V2TaNbC4 (P4/mmm)

V2TaNbC4 was modelled from Hf2TaNbC4 (P4/mmm; itself made from TaC by substitution) by replacing Hf by V.

Our DFT code relaxed the cell in PBEsol, with our DFT code's soft PAW datasets, plane waves to 420 eV, Gaussian smearing of 0.1 eV. A copy was also relaxed with the machine-learned potential MACE-MPA-0, r2SCAN (our DFT code) and PBE (VASP).

Computing times, on virtual CPUs of a shared Intel Xeon (Granite Rapids) server
Method | k-points | One run
PBEsol (our DFT code) | 12×12×4 | 42 s on 1 CPU
PBE (VASP) | 12×12×4 | not given
r2SCAN (our DFT code) | 12×12×4 | 66 s on 1 CPU
MACE-MPA-0 | n/a | under 1 s on 1 CPU
One run is the wall time to compute the 8-atom cell from scratch, at fixed geometry with those k-points, plus any analysis of its bands, orbitals and charges, which differs between methods.

The density of states is a broadened average over interpolated bands, and can be 20% or more from the value at the Fermi level itself. The formation energy's elemental references include diamond-cubic C.

The crystal is tetragonal, P4/mmm (No. 123), with a = 3.052 Å, c = 8.594 Å. Its sites are C 1b (0, 0, 1/2), 2h (1/2, 1/2, 0.250), 1a (0, 0, 0); Nb 1c (1/2, 1/2, 0); V 2g (0, 0, 0.248); Ta 1d (1/2, 1/2, 1/2).

At 0 K, PBEsol in the program GPAW finds no imaginary vibration at the zone centre, though MACE-MPA-0 finds it unstable, with imaginary vibration in a supercell of 32 atoms (down to 35i cm⁻¹).

Property | PBEsol | MACE-MPA-0 | r2SCAN | PBE
Formation energy (eV/atom) | −0.527 | −0.501 | −0.592 | −0.506
Volume per atom (Å³) | 10.01 | 10.25 | 10.20 | 10.28
Bulk modulus (GPa) | 322 | 317 | 315 | n/a
Density of states at E_F (states/eV per atom) | 0.50 | n/a | 0.49 | 0.52
Shear modulus (GPa) | 217 | 183 | 217 | n/a
Debye temperature from elasticity (K) | 760 | 703 | 761 | n/a
Highest phonon at Γ (cm⁻¹) | 757 | 684 | 750 | n/a

It has no band gap in PBEsol, and the states at the Fermi level are mainly V d.